Relaxed structures: GeSi2

One point defect at a time was put into GeSi2: Ge vacancy; Si-on-Ge antisite; H interstitial. The perfect cell has 30 atoms. Its lattice was held, and the atoms relaxed.

A neutral Ge vacancy in GeSi2 (I41/amd), 30-atom cell, relaxed in r2SCAN:
{"group": "I-4", "cell": {"a": 8.717, "c": 16.514}, "sites": [["Ge", "2a", 0, 0, 0], ["Ge", "8g", 0.104, 0.7034, 0.5029], ["Ge", "8g", 0.1226, 0.1937, 0.7524], ["Si", "4e", 0, 0, 0.3326], ["Si", "4f", 0, 0.5, 0.5861], ["Si", "8g", 0.081, 0.6605, 0.1647], ["Si", "8g", 0.0933, 0.7066, 0.834], ["Si", "8g", 0.094, 0.2027, 0.4142], ["Si", "8g", 0.0984, 0.2031, 0.0843]]}

A neutral Ge vacancy in GeSi2 (I41/amd), 30-atom cell, relaxed in PBEsol:
{"group": "I-4", "cell": {"a": 8.707, "c": 16.486}, "sites": [["Ge", "2a", 0, 0, 0], ["Ge", "8g", 0.1055, 0.704, 0.5031], ["Ge", "8g", 0.1262, 0.1932, 0.7528], ["Si", "4e", 0, 0, 0.3324], ["Si", "4f", 0, 0.5, 0.586], ["Si", "8g", 0.0763, 0.65, 0.1681], ["Si", "8g", 0.092, 0.7079, 0.8341], ["Si", "8g", 0.0931, 0.2047, 0.4132], ["Si", "8g", 0.0959, 0.2045, 0.0854]]}

A neutral Si-on-Ge antisite in GeSi2 (I41/amd), 30-atom cell, relaxed in r2SCAN:
{"group": "I-4", "cell": {"a": 8.717, "c": 16.514}, "sites": [["Ge", "2b", 0, 0, 0.5], ["Ge", "8g", 0.1006, 0.7003, 0.0002], ["Ge", "8g", 0.1011, 0.1999, 0.25], ["Si", "2d", 0, 0.5, 0.75], ["Si", "4e", 0, 0, 0.1655], ["Si", "4f", 0, 0.5, 0.0845], ["Si", "8g", 0.0986, 0.697, 0.6665], ["Si", "8g", 0.0993, 0.2005, 0.9152], ["Si", "8g", 0.0994, 0.7003, 0.3347], ["Si", "8g", 0.0997, 0.2004, 0.5848]]}

A neutral Si-on-Ge antisite in GeSi2 (I41/amd), 30-atom cell, relaxed in PBEsol:
{"group": "I-4", "cell": {"a": 8.707, "c": 16.486}, "sites": [["Ge", "2a", 0, 0, 0], ["Ge", "8g", 0.1007, 0.7004, 0.5003], ["Ge", "8g", 0.1012, 0.2, 0.75], ["Si", "2c", 0, 0.5, 0.25], ["Si", "4e", 0, 0, 0.3345], ["Si", "4f", 0, 0.5, 0.5845], ["Si", "8g", 0.0986, 0.6968, 0.1665], ["Si", "8g", 0.0992, 0.2006, 0.4151], ["Si", "8g", 0.0993, 0.7004, 0.8347], ["Si", "8g", 0.0996, 0.2005, 0.0848]]}

A neutral H interstitial in GeSi2 (I41/amd), 30-atom cell, relaxed in r2SCAN:
{"group": "P-1", "cell": {"a": 8.717, "b": 8.717, "c": 10.304, "alpha": 115.02, "beta": 115.02, "gamma": 90.0}, "sites": [["Ge", "2i", 0.0769, 0.026, 0.252], ["Ge", "2i", 0.1289, 0.3717, 0.757], ["Ge", "2i", 0.2736, 0.4251, 0.2493], ["Ge", "2i", 0.3329, 0.7836, 0.756], ["Ge", "2i", 0.4753, 0.8257, 0.2504], ["H", "1g", 0, 0.5, 0.5], ["Si", "2i", 0.011, 0.5613, 0.9208], ["Si", "2i", 0.0587, 0.9106, 0.4197], ["Si", "2i", 0.1908, 0.8412, 0.0818], ["Si", "2i", 0.1927, 0.4878, 0.6112], ["Si", "2i", 0.2052, 0.9574, 0.9175], ["Si", "2i", 0.2694, 0.305, 0.4186], ["Si", "2i", 0.3372, 0.8915, 0.5794], ["Si", "2i", 0.3861, 0.2367, 0.079], ["Si", "2i", 0.4131, 0.3581, 0.9225], ["Si", "2i", 0.4536, 0.711, 0.4175]]}

A neutral H interstitial in GeSi2 (I41/amd), 30-atom cell, relaxed in PBEsol:
{"group": "P-1", "cell": {"a": 8.707, "b": 8.707, "c": 10.288, "alpha": 115.03, "beta": 115.03, "gamma": 90.0}, "sites": [["Ge", "2i", 0.0768, 0.0257, 0.2518], ["Ge", "2i", 0.1285, 0.3714, 0.7575], ["Ge", "2i", 0.2737, 0.4252, 0.249], ["Ge", "2i", 0.3329, 0.7848, 0.7563], ["Ge", "2i", 0.4755, 0.8256, 0.2505], ["H", "1g", 0, 0.5, 0.5], ["Si", "2i", 0.0111, 0.5617, 0.9212], ["Si", "2i", 0.0588, 0.9108, 0.4198], ["Si", "2i", 0.191, 0.8412, 0.082], ["Si", "2i", 0.1941, 0.4878, 0.6122], ["Si", "2i", 0.2051, 0.9577, 0.918], ["Si", "2i", 0.2693, 0.3046, 0.4178], ["Si", "2i", 0.3373, 0.8916, 0.5791], ["Si", "2i", 0.3862, 0.2368, 0.0789], ["Si", "2i", 0.4134, 0.3582, 0.9228], ["Si", "2i", 0.4538, 0.7109, 0.4176]]}
